SnZnSe2 (I4/mcm)

The starting structure is that of InTe (I4/mcm), with In replaced by equal parts of Zn and Sn and Te replaced by Se in one ordered arrangement.

How was it computed?
Structure relaxed by PBE in the program VASP.

Computing times, on virtual CPUs of a shared server
Method | k-points | One run
PBE (VASP) | 8×8×8 | 3.7 min on 1 CPU
r2SCAN (VASP) | 8×8×8 | 13 min on 2 CPUs
One run is the wall time to compute the 8-atom cell from scratch, at fixed geometry with those k-points, plus any analysis of its bands, orbitals and charges, which differs between methods.

A machine-learned potential finds that this structure, once disturbed, distorts and gains at least 430 meV per atom. The density of states is a broadened average over interpolated bands, and can be 20% or more from the value at the Fermi level itself.

Where are the atoms?
The crystal is tetragonal (I4/mcm). Its primitive cell in fractional coordinates:
a, b, c = 6.204, 6.204, 6.204 Å; α, β, γ = 109.05°, 109.05°, 110.33°
Zn 0.75 0.75 0
Zn 0.25 0.25 0
Se 0.7185 0.2185 0.937
Se 0.2185 0.2815 0.5
Se 0.7815 0.7185 0.5
Se 0.2815 0.7815 0.063
Sn 0.25 0.75 0.5
Sn 0.75 0.25 0.5

What does the calculation predict?
Property | PBE
Formation energy (eV/atom) | −0.028
Volume per atom (Å³) | 22.97
Density of states within 0.4 eV of E_F (states/eV per atom) | 0.42

It has no band gap in PBE. Local-orbital PBEsol in the program SIESTA disagrees on the volume per atom, giving 21.28 Å³.

What is known of its stability?
The machine-learned potential PET-OMAD-S relaxes the crystal into a higher symmetry, or very nearly so.